Crystal record: Ag4Zn4InGa3 (P3m1)

Ag4Zn4InGa3 was built from AgZnGa (P3m1) by replacing 25% of the Ga by In in an ordered pattern.

The geometry is from PBEsol (420 eV cutoff) under symmetry constraints. Values from the machine-learned potential PET-MAD-S 1.6 and r2SCAN follow a separate relaxation.

Computing times, on virtual CPUs of a shared Intel Xeon server
Method | k-points | One run
PBEsol | 6×6×5 | 97 s on 1 CPU
r2SCAN | 6×6×5 | 79 s on 1 CPU
PET-MAD-S 1.6 | n/a | under 1 s on 1 CPU
One run is the wall time to compute the 12-atom cell from scratch, at fixed geometry with those k-points, plus any analysis of its bands, orbitals and charges, which differs between methods.

A machine-learned potential finds that this structure, once disturbed, distorts and gains at least 19 meV per atom. PBEsol: This metal's shear constants change too much with the k-mesh or smearing to give. The density of states is a broadened average over interpolated bands, and can be 20% or more from the value at the Fermi level itself.

The crystal is trigonal (P3m1). Its primitive cell in extended XYZ format, in Å:
12
Lattice="5.9155 0 0 -2.9577 5.123 0 0 0 6.5623" pbc="T T T"
Zn -0.079 1.753 2.103
Zn -1.479 4.178 2.103
Zn 3.037 1.753 2.103
Zn 1.479 4.269 2.181
In 1.479 0.854 4.298
Ga 0.007 3.42 4.334
Ga 4.437 0.845 4.334
Ga 2.95 3.42 4.334
Ag 2.942 5.114 0.055
Ag -1.479 2.561 6.495
Ag 0.016 5.114 0.055
Ag 1.479 2.58 0.055

Property | Method and value
Formation energy (eV/atom) | PBEsol gives 0.010, PET-MAD-S 1.6 gives 0.030, r2SCAN gives 0.055
Volume per atom (Å³) | PBEsol gives 16.57, PET-MAD-S 1.6 gives 16.87, r2SCAN gives 16.96
Bulk modulus (GPa) | PBEsol gives 85, PET-MAD-S 1.6 gives 73, r2SCAN gives 80
Density of states within 0.4 eV of E_F (states/eV per atom) | PBEsol gives 0.33, r2SCAN gives 0.32

It has no band gap in PBEsol.

At 0 K, PBEsol finds no imaginary vibration at the zone centre.